PrFe4Si2 (Pnma)

The starting structure is that of TmRh4Ge2 (Pnma), with Tm replaced by Pr, Rh replaced by Fe, and Ge replaced by Si.

VASP relaxed the atoms and the lattice in PBE, with PBE PAW potentials (Si, Fe_pv, Pr_3), a 520 eV cutoff, Gaussian smearing of 0.1 eV and 2×7×3 k-points along the computed cell's own vectors. The spins are collinear and spin–orbit coupling is left out, so no moment has an orbital part. An atom's moment is the part within a sphere round it, so the atoms' moments needn't add up to the cell's. In a test, such moments on V to Ni lay typically 0.2 to 0.4 μB from measured ordered moments.

Computing times, on virtual CPUs of a shared Intel Xeon server
Method | k-points | Work | Runs | Total CPU time
PBE (VASP) | 2×7×3 | 1 cell of 28 atoms, relaxed | 3 | 3.8 h
A total includes any relaxation, mostly from another method's geometry, and further runs for band edges, spin states, other properties or references, whose cells and meshes can differ.

The atoms moved far, or the cell changed much in shape, as it relaxed. So its bonds may not be those of the starting structure. The 4f electrons of Pr are frozen in the core, as in Pr³⁺, so no computed moment includes theirs. By Hund's rules the free ion has 3.2 μB, from spin and orbit together, and a crystal's field can lower that. The PBE formation energy is against the pure elements, each relaxed by the same method, and has no fitted corrections. In a test on known compounds, such values lay typically 0.05 eV per atom from measured enthalpies, and over 0.18 in one case of ten. It doesn't show whether the crystal is stable against other compounds.

The crystal is orthorhombic (Pnma). Its 28-atom cell in POSCAR format:
PrFe4Si2
1.0
11.9615 0 0
0 4.0607 0
0 0 8.7283
Si Fe Pr
8 16 4
Direct
0.6068 0.25 0.4131
0.1068 0.25 0.0869
0.3932 0.75 0.5869
0.8932 0.75 0.9131
0.1076 0.25 0.6108
0.6076 0.25 0.8892
0.8924 0.75 0.3892
0.3924 0.75 0.1108
0.5004 0.25 0.6432
0.0004 0.25 0.8568
0.4996 0.75 0.3568
0.9996 0.75 0.1432
0.3158 0.25 0.6913
0.8158 0.25 0.8087
0.6842 0.75 0.3087
0.1842 0.75 0.1913
0.529 0.25 0.1718
0.029 0.25 0.3282
0.471 0.75 0.8282
0.971 0.75 0.6718
0.406 0.25 0.9504
0.906 0.25 0.5496
0.594 0.75 0.0496
0.094 0.75 0.4504
0.8035 0.25 0.15
0.3035 0.25 0.35
0.1965 0.75 0.85
0.6965 0.75 0.65

Spin moments in μB, without the 4f electrons of Pr, in the same order of atoms:
PBE: −0.04 −0.04 −0.04 −0.04 −0.06 −0.06 −0.06 −0.06 1.91 1.91 1.91 1.91 1.91 1.91 1.91 1.91 2.09 2.09 2.09 2.09 2.34 2.34 2.34 2.34 −0.08 −0.08 −0.08 −0.08

Property | Method and value
Net spin moment of the 28-atom cell, without the 4f electrons of Pr | PBE gives 32.07 μB
Formation energy | PBE gives −0.211 eV/atom
Volume | PBE gives 15.14 Å³ per atom

In PBE the state given has parallel spins, and no gap or one of under 0.1 eV. Its spins started with sizes of 3 μB on Fe. The crystal was relaxed from a start with parallel spins. No other order was tried, so the true one is left open. The relaxation kept the symmetry of the atoms and their starting spins. Any distortions of under 0.02 Å were then averaged out.